Relaxed structures: BaAu2Sn

Films of BaAu2Sn were cut with (10-10) or (11-20) faces. Each has the bulk's composition, and bare surfaces. Indices refer to the conventional cell of the ordered crystal (R-3m). The in-plane lattice was held at the bulk's, and all atoms relaxed.

The (10-10) surface of BaAu2Sn (R-3m), 8.2 Å film, relaxed in r2SCAN:
24
Lattice="16.9068 0 0 0 4.7853 0 0 0 19.8529" pbc="T T F"
Au 14.438 2.393 6.742
Ba 5.845 0 6.887
Au 7.982 2.393 6.866
Ba 11.128 2.393 7.026
Sn 3.206 2.393 7.164
Au 2.194 0 7.663
Sn 13.74 0 7.706
Au 9.091 0 8.272
Ba 0.025 2.393 8.955
Au 4.943 2.393 9.361
Au 13.322 2.393 9.622
Sn 7.86 2.393 9.722
Sn 3.411 0 10.131
Au 14.856 0 10.231
Au 6.328 0 10.492
Ba 11.246 0 10.898
Au 2.18 2.393 11.58
Sn 14.439 2.393 12.146
Au 9.078 2.393 12.19
Sn 8.065 0 12.689
Ba 0.144 0 12.827
Au 3.289 0 12.987
Ba 5.426 2.393 12.966
Au 13.74 0 13.111

The (10-10) surface of BaAu2Sn (R-3m), 8.2 Å film, relaxed in PBEsol:
24
Lattice="16.564 0 0 0 4.748 0 0 0 19.8529" pbc="T T F"
Au 14.126 2.374 6.752
Ba 5.683 0 6.914
Au 7.781 2.374 6.956
Ba 10.875 2.374 7.045
Sn 3.117 2.374 7.174
Au 2.07 0 7.641
Sn 13.41 0 7.749
Au 8.831 0 8.292
Ba 0.009 2.374 8.994
Au 4.855 2.374 9.348
Au 13.065 2.374 9.58
Sn 7.739 2.374 9.765
Sn 3.304 0 10.088
Au 14.542 0 10.273
Au 6.188 0 10.505
Ba 11.034 0 10.859
Au 2.212 2.374 11.561
Sn 14.197 2.374 12.103
Au 8.973 2.374 12.212
Sn 7.926 0 12.679
Ba 0.167 0 12.808
Au 3.261 0 12.897
Ba 5.36 2.374 12.939
Au 13.481 0 13.101

The (11-20) surface of BaAu2Sn (R-3m), 11.9 Å film, relaxed in r2SCAN:
20
Lattice="7.8924 -0.0494 0 -2.0527 5.9312 0 0 0 22.4956" pbc="T T F"
Au 5.234 0.584 6.417
Ba 2.92 2.941 6.412
Au 0.606 5.298 6.417
Sn -1.026 2.966 6.457
Ba 0 0 8.759
Au 5.384 2.496 8.804
Au 0.456 3.386 8.804
Sn 3.946 -0.025 8.912
Au 5.444 0.5 11.248
Ba 2.92 2.941 11.248
Sn -1.026 2.966 11.248
Au 0.395 5.381 11.248
Sn 3.946 -0.025 13.584
Ba 0 0 13.737
Au 5.384 2.496 13.692
Au 0.456 3.386 13.692
Sn -1.026 2.966 16.038
Au 5.234 0.584 16.078
Ba 2.92 2.941 16.083
Au 0.606 5.298 16.078

The (11-20) surface of BaAu2Sn (R-3m), 11.9 Å film, relaxed in PBEsol:
20
Lattice="7.781 0.0005 0 -1.9868 5.8355 0 0 0 22.4956" pbc="T T F"
Au 5.168 0.609 6.453
Sn -0.993 2.918 6.475
Ba 2.897 2.918 6.47
Au 0.626 5.227 6.453
Ba 0 0 8.775
Au 5.333 2.484 8.829
Au 0.461 3.352 8.829
Sn 3.89 0 8.917
Au 5.358 0.531 11.248
Sn -0.993 2.918 11.248
Ba 2.897 2.918 11.248
Au 0.436 5.305 11.248
Sn 3.89 0 13.578
Ba 0 0 13.721
Au 5.333 2.484 13.666
Au 0.461 3.352 13.666
Au 5.168 0.609 16.042
Sn -0.993 2.918 16.02
Ba 2.897 2.918 16.025
Au 0.626 5.227 16.042
